Crystal record: Sb3Ga4As7 (R3m)

Sb3Ga4As7 was built from In3Ga4As7 (R3m; itself made from GaAs by substitution) by replacing In by Sb.

How was it computed?
PBE: plane-wave DFT (VASP), gave the structure
PET-MAD-S 1.6: machine-learned potential, relaxed for itself

Computing times, on virtual CPUs of a shared server
Method | k-points | One run
PBE (VASP) | 6×6×6 | 3.5 min on 4 CPUs
SCAN (VASP) | 6×6×6 | 24 min on 6 CPUs
PET-MAD-S 1.6 | n/a | under 1 s on 1 CPU
One run is the wall time to compute the 14-atom cell from scratch, at fixed geometry with those k-points, plus any analysis of its bands, orbitals and charges, which differs between methods.

An atom moved by 1.2 Å as the cell relaxed, so its bonds may not be those that it was built with. The cell's proportions changed by 35% as it relaxed.

Where are the atoms?
The crystal is trigonal (R3m). Its primitive cell in extended XYZ format, in Å:
14
Lattice="-4.0635 0.0187 -0.5133 -2.0156 -3.5285 -0.5133 0.9831 2.9324 25.0075" pbc="T T T"
Ga -0.477 -0.275 -0.031
Ga -4.689 -0.343 16.977
Ga -2.238 -1.292 13.875
Ga -1.358 -0.784 6.93
As -1.192 -0.688 21.961
As -2.771 0.765 18.173
As -4.372 -0.159 14.47
As -1.92 -1.109 11.367
As -3.501 0.344 7.591
As -1.041 -0.601 4.424
As -4.635 -2.676 0.118
Sb -1.029 1.771 20.758
Sb -3.774 -2.179 9.659
Sb -2.894 -1.671 2.711

Ga has 4 As at 2.49 to 2.53 Å; Sb has 6 As at 2.74 to 3.28 Å.

What does the calculation predict?
Formation energy (eV/atom): PBE gives −0.115, PET-MAD-S 1.6 gives −0.167
Volume per atom (Å³): PBE gives 25.33, PET-MAD-S 1.6 gives 24.64
Bulk modulus (GPa): PET-MAD-S 1.6 gives 49

It has no band gap in PBE.

What is known of its stability?
At 0 K, PET-MAD-S 1.6 finds no imaginary vibration in a supercell of 56 atoms.